Relaxed structures: Cu2ZnSnS4

In Cu2ZnSnS4, one Sn atom in 4 was replaced by Al, In or Sb. All runs used one cell of 32 atoms, in which the atoms and the lattice relaxed.

Al substituting for Sn in Cu2ZnSnS4 (I-4), 1 in 4, relaxed in PBEsol (GPAW):
{"group": "I-4", "cell": {"a": 7.551, "c": 21.493}, "sites": [["Al", "2a", 0, 0, 0], ["Cu", "4e", 0, 0, 0.2517], ["Cu", "4f", 0, 0.5, 0.5003], ["Cu", "8g", 0.2449, 0.7517, 0.8768], ["S", "8g", 0.0036, 0.2383, 0.6835], ["S", "8g", 0.0038, 0.7506, 0.94], ["S", "8g", 0.0043, 0.736, 0.4347], ["S", "8g", 0.0043, 0.2349, 0.1852], ["Sn", "2b", 0, 0, 0.5], ["Sn", "2c", 0, 0.5, 0.25], ["Sn", "2d", 0, 0.5, 0.75], ["Zn", "8g", 0.2424, 0.2481, 0.8776]]}
